Relaxed structures: Hf3Se5Te

Biaxial strain was applied to a sheet of Hf3Se5Te in its plane. Positive strain is tensile. Only the atoms relaxed in the strained cells.

A sheet of Hf3Se5Te, relaxed in PBE (VASP):
9
Lattice="10.0561 -0.0039 0 -0.7181 3.7358 0 0 0 16.4217" pbc="T T F"
Te 5.013 2.9 6.458
Se 2.13 0.409 6.775
Se 8.662 1.665 6.78
Hf 0.007 0.001 8.344
Hf 6.497 1.249 8.328
Hf 2.834 2.482 8.341
Se 4.326 0.832 9.849
Se 0.716 2.074 9.916
Se 7.168 3.315 9.872

A sheet of Hf3Se5Te, -2.4% biaxial strain in its plane, relaxed in PBE (VASP):
9
Lattice="9.8148 -0.0039 0 -0.7009 3.6463 0 0 0 16.4217" pbc="T T F"
Te 4.891 2.831 6.41
Se 2.078 0.399 6.735
Se 8.455 1.625 6.741
Hf 0.005 0.001 8.347
Hf 6.341 1.219 8.327
Hf 2.765 2.422 8.341
Se 4.225 0.812 9.889
Se 6.994 3.235 9.914
Se 0.702 2.025 9.958

A sheet of Hf3Se5Te, -1.2% biaxial strain in its plane, relaxed in PBE (VASP):
9
Lattice="9.9355 -0.0039 0 -0.7095 3.6911 0 0 0 16.4217" pbc="T T F"
Te 4.952 2.866 6.435
Se 2.104 0.404 6.755
Se 8.558 1.645 6.761
Hf 0.006 0.001 8.346
Hf 6.419 1.234 8.327
Hf 2.8 2.452 8.34
Se 4.275 0.822 9.869
Se 0.709 2.05 9.937
Se 7.081 3.275 9.893

A sheet of Hf3Se5Te, +1.2% biaxial strain in its plane, relaxed in PBE (VASP):
9
Lattice="10.1768 -0.004 0 -0.7267 3.7808 0 0 0 16.4217" pbc="T T F"
Te 5.073 2.935 6.479
Se 2.157 0.415 6.795
Se 8.765 1.685 6.799
Hf 0.007 0.001 8.341
Hf 6.576 1.264 8.329
Hf 2.866 2.511 8.345
Se 4.379 0.842 9.828
Se 0.722 2.099 9.896
Se 7.256 3.355 9.851

A sheet of Hf3Se5Te, +2.4% biaxial strain in its plane, relaxed in PBE (VASP):
9
Lattice="10.2975 -0.0041 0 -0.7354 3.8256 0 0 0 16.4217" pbc="T T F"
Te 5.132 2.97 6.501
Se 2.183 0.42 6.816
Se 8.869 1.705 6.817
Hf 0.009 0.002 8.337
Hf 6.656 1.28 8.33
Hf 2.897 2.54 8.349
Se 4.431 0.852 9.807
Se 7.343 3.395 9.829
Se 0.727 2.123 9.876
